Hf2TaNbN4 (P3m1)

This crystal was built from Hf2TaNbN4 (P3m1; itself made from NbN by substitution) by rearranging the Hf and Ta atoms into a pattern of space group P3m1.

How was it computed?
We optimised the atoms and lattice with plane-wave r2SCAN in VASP, keeping the symmetry. For comparison we relaxed it with the machine-learned potential PET-MAD-S 1.6.

Computing times, on virtual CPUs of a shared Intel Xeon server
Method | k-points | One run
r2SCAN (VASP) | 11×11×2 | not given
r2SCAN (GPAW) | 11×11×2 | 11 min on 8 CPUs
TPSS (VASP) | 11×11×2 | not given
PET-MAD-S 1.6 | n/a | under 1 s on 1 CPU
One run is the wall time to compute the 16-atom cell from scratch, at fixed geometry with those k-points, plus any analysis of its bands, orbitals and charges, which differs between methods.

The density of states is a broadened average over interpolated bands, and can be 20% or more from the value at the Fermi level itself.

Where are the atoms?
The crystal is trigonal, P3m1 (No. 156), with a = 3.039 Å, c = 22.106 Å. Its sites are N 1b (1/3, 2/3, 0.3763), 1b (1/3, 2/3, 0.8772), 1b (1/3, 2/3, 0.0006), 1b (1/3, 2/3, 0.4996), 1b (1/3, 2/3, 0.1253), 1b (1/3, 2/3, 0.6261), 1b (1/3, 2/3, 0.2498), 1b (1/3, 2/3, 0.7485); Nb 1c (2/3, 1/3, 0.1891), 1c (2/3, 1/3, 0.6872); Hf 1a (0, 0, 0.3146), 1a (0, 0, 0.8122), 1c (2/3, 1/3, 0.4379), 1a (0, 0, 0.5615); Ta 1c (2/3, 1/3, 0.9374), 1a (0, 0, 0.0636).

What does the calculation predict?
Property | Method and value
Formation energy (eV/atom) | r2SCAN gives −1.600, PET-MAD-S 1.6 gives −1.610
Volume per atom (Å³) | r2SCAN gives 11.05, PET-MAD-S 1.6 gives 11.05
Bulk modulus (GPa) | PET-MAD-S 1.6 gives 245
Density of states within 0.4 eV of E_F (states/eV per atom) | r2SCAN gives 0.29

It has no band gap in r2SCAN.

What is known of its stability?
At 0 K, PET-MAD-S 1.6 finds no imaginary vibration in a supercell of 64 atoms. In r2SCAN another ordering, of space group P3m1, lies 11 meV/atom lower.